Relaxed structures: LiDyPd4

Biaxial strain was applied to LiDyPd4 in the (001) plane. Positive strain is tensile. The atoms and the rest of the lattice relaxed, so that the only stress is the imposed one.

LiDyPd4 (F-43m), spin-polarized, relaxed in PBEsol (VASP):
{"group": "F-43m", "cell": {"a": 7.443}, "sites": [["Dy", "4c", 0.25, 0.25, 0.25], ["Li", "4a", 0, 0, 0], ["Pd", "16e", 0.1253, 0.1253, 0.6253]]}

LiDyPd4 (F-43m), -0.75% biaxial strain in the (001) plane, spin-polarized, relaxed in PBEsol (VASP):
{"group": "I-4m2", "cell": {"a": 5.22, "c": 7.501}, "sites": [["Dy", "2d", 0, 0.5, 0.75], ["Li", "2a", 0, 0, 0], ["Pd", "8i", 0, 0.2508, 0.375]]}

LiDyPd4 (F-43m), -1.5% biaxial strain in the (001) plane, spin-polarized, relaxed in PBEsol (VASP) (doubtful: the cells may be in different spin or electronic states, so their differences needn't come from the stated change):
{"group": "I-4m2", "cell": {"a": 5.18, "c": 7.553}, "sites": [["Dy", "2d", 0, 0.5, 0.75], ["Li", "2a", 0, 0, 0], ["Pd", "8i", 0, 0.251, 0.3752]]}

LiDyPd4 (F-43m), -2.25% biaxial strain in the (001) plane, spin-polarized, relaxed in PBEsol (VASP):
{"group": "I-4m2", "cell": {"a": 5.141, "c": 7.618}, "sites": [["Dy", "2d", 0, 0.5, 0.75], ["Li", "2a", 0, 0, 0], ["Pd", "8i", 0, 0.2512, 0.3754]]}

LiDyPd4 (F-43m), -2.25% biaxial strain in the (001) plane, other dimensions held, spin-polarized, relaxed in PBEsol (VASP):
{"group": "I-4m2", "cell": {"a": 5.141, "c": 7.438}, "sites": [["Dy", "2d", 0, 0.5, 0.75], ["Li", "2a", 0, 0, 0], ["Pd", "8i", 0, 0.251, 0.3751]]}
